Computed properties of WSiO4 (Pmm2)

WSiO4 was modelled from SiO2 (P42/mnm) by replacing 50% of the Si by W in an ordered pattern, then rearranging the W and Si atoms into a pattern of space group Pmm2.

Structure relaxed by r2SCAN in the program VASP.

Computing times, on virtual CPUs of a shared Intel Xeon server
Method | k-points | One run
r2SCAN (VASP) | 5×5×5 | not given
r2SCAN (GPAW) | 5×5×5 | 32 min on 8 CPUs
MVS (VASP) | 5×5×5 | not given
LAK (VASP) | 5×5×5 | not given
One run is the wall time to compute the 24-atom cell from scratch, at fixed geometry with those k-points, plus any analysis of its bands, orbitals and charges, which differs between methods.

A machine-learned potential finds that this structure, once disturbed, distorts and gains at least 62 meV per atom. The density of states is a broadened average over interpolated bands, and can be 20% or more from the value at the Fermi level itself.

The crystal is orthorhombic (Pmm2). Its primitive cell in POSCAR format:
WSiO4
1.0
0 0 5.4467
-4.7177 4.7177 0
-4.5783 -4.5783 0
O W Si
16 4 4
Direct
0.5013 0.5 0.2153
0.9961 0 0.6768
0.5008 0 0.677
0.007 0.5 0.2378
0.5013 0.5 0.7847
0.9961 0 0.3232
0.007 0.5 0.7622
0.5008 0 0.323
0.254 0.313 0.5
0.7448 0.7751 0
0.7487 0.3154 0.5
0.2422 0.7974 0
0.7448 0.2249 0
0.254 0.687 0.5
0.2422 0.2026 0
0.7487 0.6846 0.5
0.9718 0 0
0.5213 0 0
0.7806 0.5 0
0.2354 0.5 0
0.5018 0.5 0.5
0.0015 0.5 0.5
0.2498 0 0.5
0.7482 0 0.5

The machine-learned potential CHGNet 0.3.0 relaxes the crystal into a higher symmetry, or very nearly so.

Property | r2SCAN
Formation energy (eV/atom) | −2.308
Volume per atom (Å³) | 9.80
Density of states within 0.4 eV of E_F (states/eV per atom) | 0.22

It has no band gap in r2SCAN, and the states at the Fermi level are mainly W d. The hybrid HSE06 in the program VASP has no result, as it failed a test of convergence. The hybrid HSE12s in the program VASP has no result, as it failed a test of convergence.